Relaxed structures: MoReSe4

In MoReSe4, every Re atom was replaced by Nb, Sn or W. Each began in the structure of MoReSe4, and the atoms and the lattice relaxed within its symmetry.

MoSnSe4 (P-6m2), held on the lattice of MoReSe4, relaxed in PBE+D3(BJ) (VASP):
{"group": "P-6m2", "cell": {"a": 3.263, "c": 12.634}, "sites": [["Mo", "1e", "2/3", "1/3", 0], ["Se", "2h", "1/3", "2/3", 0.1314], ["Se", "2i", "2/3", "1/3", 0.3426], ["Sn", "1d", "1/3", "2/3", 0.5]]}
